Computed properties of Ag3Cu2Cl5 (C2/m)

The starting structure is that of AgCl (Fm-3m), with 2/5 of the Ag replaced by Cu in one ordered arrangement.

Method
Quantum ESPRESSO relaxed the cell in PBEsol, with GBRV 1.5 ultrasoft PBEsol pseudopotentials, cutoffs of 50 Ry for the orbitals and 400 Ry for the density, and Gaussian smearing of 0.02 eV. That geometry also served for PBE+U (VASP; U = 4 eV on Cu d). A copy was also relaxed with the machine-learned potential SevenNet-l3i5.

Computing times, on virtual CPUs of a shared server
Method | k-points | One run
PBEsol (Quantum ESPRESSO) | 7×7×7 | 5.2 min on 16 CPUs
PBE+U (VASP) | 7×7×7 | not given
r2SCAN (VASP) | 7×7×7 | not given
SevenNet-l3i5 | n/a | under 1 s on 1 CPU
One run is the wall time to compute the 10-atom cell from scratch, at fixed geometry with those k-points, plus any analysis of its bands, orbitals and charges, which differs between methods.

A machine-learned potential finds that this structure, once disturbed, distorts and gains at least 9 meV per atom.

Structure
The crystal is monoclinic (C2/m). Its primitive cell in fractional coordinates:
a, b, c = 4.107, 8.45, 6.893 Å; α, β, γ = 69.83°, 107.33°, 104.07°
Cl 0.275 0.6902 0.8597
Cl 0.9148 0.1008 0.7288
Cl 0.0852 0.8992 0.2712
Cl 0.725 0.3098 0.1403
Cl 0.5 0.5 0.5
Cu 0.0893 0.6451 0.5334
Cu 0.9107 0.3549 0.4666
Ag 0.8811 0.6463 0.1159
Ag 0.5 0 0
Ag 0.1189 0.3537 0.8841

Stability
At 0 K, SevenNet-l3i5 finds it unstable against strain.

Properties
Band gap (eV): PBEsol gives 0.63, PBE+U gives 1.19
Formation energy (eV/atom): PBEsol gives −0.404, SevenNet-l3i5 gives −0.430
Volume per atom (Å³): PBEsol gives 21.17, SevenNet-l3i5 gives 24.22
Harmonic-mean electron mass (m_e): PBE+U gives 0.394

In PBEsol the gap is nearly direct; the valence edge is mainly Cu d. The tight-binding model GFN1-xTB has no result, as it relaxes the parent to another structure.